CoTl2 (Fddd)

This crystal was modelled from CoIn2 (Fddd) by replacing In by Cd, then replacing Cd by Tl.

Structure relaxed by r2SCAN in the program VASP. Also run on that structure: BEEF-vdW (VASP). Relaxed separately: PBEsol (VASP) and the machine-learned potential MACE-MPA-0.

Computing times, on virtual CPUs of a shared AMD EPYC server
Method | k-points | One run
r2SCAN (VASP) | 7×7×7 | not given
PBEsol (VASP) | 7×7×7 | not given
BEEF-vdW (VASP) | 7×7×7 | not given
MACE-MPA-0 | n/a | under 1 s on 1 CPU
PBEsol+DMFT (w2dynamics) | 8×8×8 | 15 min on 8 CPUs
One run is the wall time to compute the 12-atom cell from scratch, at fixed geometry with those k-points, plus any analysis of its bands, orbitals and charges, which differs between methods. DMFT's k-points and times are for primitive cells, which can have fewer atoms, and one run covers its bands and all the iterations of its loop.

r2SCAN tends to overstate a metal's moments. BEEF-vdW is a GGA with nonlocal correlation for dispersion forces, fitted with surface chemistry in mind. The density of states is a broadened average over interpolated bands, and can be 20% or more from the value at the Fermi level itself. The spins were started parallel, and another order may lie lower.

The crystal is orthorhombic (Fddd). Its primitive cell in fractional coordinates:
a, b, c = 5.538, 5.57, 9.816 Å; α, β, γ = 81.94°, 106.38°, 119.81°
Co 0.1237 0.5 0.2475
Co 0.6263 0 0.2525
Co 0.3763 0.5 0.7525
Co 0.3737 0 0.7475
Tl 0.0849 0.1698 0.5
Tl 0.6651 0.3302 0
Tl 0.4151 0.8302 0.5
Tl 0.3349 0.6698 0
Tl 0.8353 0.5 0.6706
Tl 0.9147 0 0.8294
Tl 0.6647 0.5 0.3294
Tl 0.0853 0 0.1706

Method | Formation energy (eV/atom) | Spin moment per atom (μB) | Volume per atom (Å³) | Density of states within 0.4 eV of E_F (states/eV per atom)
r2SCAN | 0.349 | 0.55 | 21.00 | 0.60
PBEsol | 0.312 | 0.22 | 19.23 | 0.97
MACE-MPA-0 | 0.352 | n/a | 20.65 | n/a
BEEF-vdW | n/a | 0.42 | n/a | 0.99

It has no band gap in r2SCAN, and the states at the Fermi level are mainly Co d. Dynamical mean-field theory (PBEsol+DMFT in w2dynamics; U = 7.3 eV and J = 0.88 eV on Co d) describes the paramagnet at 600 K. Such results depend on U and J. The paramagnet is a Fermi liquid. It has a mass enhancement of 2.6 and unscreened d moments of up to 0.9 μB.

At 0 K, MACE-MPA-0 finds it unstable, with imaginary vibration at the zone centre (down to 50i cm⁻¹). In r2SCAN it is unstable against its elements.